Computed properties of Zn4TeSSe2 (P2221)

This crystal was built from Hg2SSe (I-42d) by replacing Hg by Zn, then making a 2 + 2 superlattice of S and Te (001) planes.

We optimised the atoms and lattice with plane-wave HSE06 in VASP, keeping the symmetry. We then ran G0W0@HSE06 (VASP) on the result.

Computing times, on virtual CPUs of a shared Intel Xeon server
Method | k-points | One run
HSE06 (VASP) | 3×3×2 | not given
r2SCAN (VASP) | 4×4×2 | not given
TASK (GPAW) | 4×4×2 | 18 min on 8 CPUs
MS0 (VASP) | 4×4×2 | not given
revM06 (VASP) | 3×3×2 | not given
G0W0@HSE06 (VASP) | 2×2×1 | not given
evGW@r2SCAN (VASP) | 2×2×1 | not given
One run is the wall time to compute the 16-atom cell from scratch, at fixed geometry with those k-points, plus any analysis of its bands, orbitals and charges, which differs between methods. Semilocal runs correct the energies, forces and stresses of HSE06 (VASP) and revM06 (VASP) for a coarse k-mesh, and a single run's time leaves them out.

The G0W0@HSE06 gap is rough, as its basis and k-mesh aren't fully converged. Spin-orbit coupling is left out of the properties listed below, though the crystal holds Te. The formation energy's elemental references include the S8 molecule. The HSE06 k-mesh is coarse, which can put its gap about 0.05 eV off.

The crystal is orthorhombic (P2221). Its primitive cell in extended XYZ format, in Å:
16
Lattice="0 -5.7415 0 -5.7497 0 0 0 0 -11.4608" pbc="T T T"
Te -2.875 0 -8.68
Te 0 0 -5.646
S 0 -2.871 -2.767
S -2.875 -2.871 -0.098
Se 0 -2.871 -8.695
Se -2.875 0 -2.774
Se 0 0 -0.091
Se -2.875 -2.871 -5.631
Zn -1.437 -1.555 -7.163
Zn -4.312 -4.245 -1.433
Zn -4.325 -1.521 -10.213
Zn -1.45 -4.22 -4.113
Zn -4.312 -4.186 -7.163
Zn -1.437 -1.496 -1.433
Zn -1.425 -4.22 -10.213
Zn -4.3 -1.521 -4.113

At 0 K, the machine-learned potential PET-OMat-S finds no imaginary vibration in a supercell of 64 atoms.

Band gap (eV): HSE06 gives 2.11, G0W0@HSE06 gives 2.50
Formation energy (eV/atom): HSE06 gives −0.792
Volume per atom (Å³): HSE06 gives 23.65

In HSE06 the gap is direct in this ordered cell; the valence edge is mainly Te p and Se p; the conduction edge is mainly Zn s and Se s. evGW@r2SCAN tends to overestimate gaps. The self-consistent evGW@r2SCAN in the program VASP gives a band gap of 2.53 eV. revM06 typically makes a semiconductor's gap 1.3 eV too wide. The hybrid revM06 in the program VASP disagrees on the band gap, giving 3.54 eV. PBEsol in the program GPAW disagrees on the band gap, giving 1.10 eV.